Computed properties of PbAlBHfSe6 (R3)

PbAlBHfSe6 was built from PbB2HfO6 (R-3) by replacing O by Se, then replacing 50% of the B by Al in an ordered pattern.

We optimised the atoms and lattice with plane-wave r2SCAN in our DFT code, keeping the symmetry. For comparison we relaxed it with the hybrid HSE06 (VASP) and PBEsol (our DFT code).

Computing times, on virtual CPUs of a shared AMD EPYC server
Method | k-points | One run
r2SCAN (our DFT code) | 5×5×5 | 95 s on 1 CPU
PBEsol (our DFT code) | 5×5×5 | 47 s on 1 CPU
LAK (VASP) | 5×5×5 | not given
SCAN+rVV10 (VASP) | 5×5×5 | not given
DD-r2SCANH (VASP) | 3×3×3 | not given
HSE06 (VASP) | 3×3×3 | not given
One run is the wall time to compute the 10-atom cell from scratch, at fixed geometry with those k-points, plus any analysis of its bands, orbitals and charges, which differs between methods. One run of DD-r2SCANH (VASP) leaves out the run for its permittivity. Semilocal runs correct the energies, forces and stresses of HSE06 (VASP) for a coarse k-mesh, and a single run's time leaves them out.

An atom moved by 1.2 Å as the cell relaxed, so its bonds may not be those that it was built with. Spin-orbit coupling is left out of the properties listed below, though the crystal holds Pb. The HSE06 k-mesh is coarse, which can put its gap about 0.05 eV off.

data_PbAlBHfSe6
_symmetry_space_group_name_H-M 'R3'
_symmetry_Int_Tables_number 146
_cell_length_a 6.534
_cell_length_b 6.534
_cell_length_c 21.128
_cell_angle_alpha 90
_cell_angle_beta 90
_cell_angle_gamma 120
loop_
_atom_site_label
_atom_site_fract_x
_atom_site_fract_y
_atom_site_fract_z
Al1 0 0 0.1797
B1 0 0 0.7758
Se1 0.0429 0.3248 0.2475
Se2 0.3583 0.3218 0.1032
Hf1 0 0 0.5127
Pb1 0 0 0.98

Hf has 6 Se at 2.53 to 2.84 Å; Al has 6 Se at 2.46 to 2.76 Å; B has 3 Se at 1.98 Å.

At 0 K, r2SCAN finds no imaginary vibration at the zone centre.

Property | r2SCAN | HSE06 | PBEsol
Band gap (eV) | 1.71 | 2.10 | 1.21
Formation energy (eV/atom) | −0.750 | −0.727 | −0.585
Volume per atom (Å³) | 26.04 | 26.30 | 25.10
Mean static permittivity | 19.6 | n/a | n/a
Bulk modulus (GPa) | n/a | n/a | 36
Harmonic-mean electron mass (m_e) | 0.371 | 0.370 | 0.312

In r2SCAN the valence edge is mainly Se p.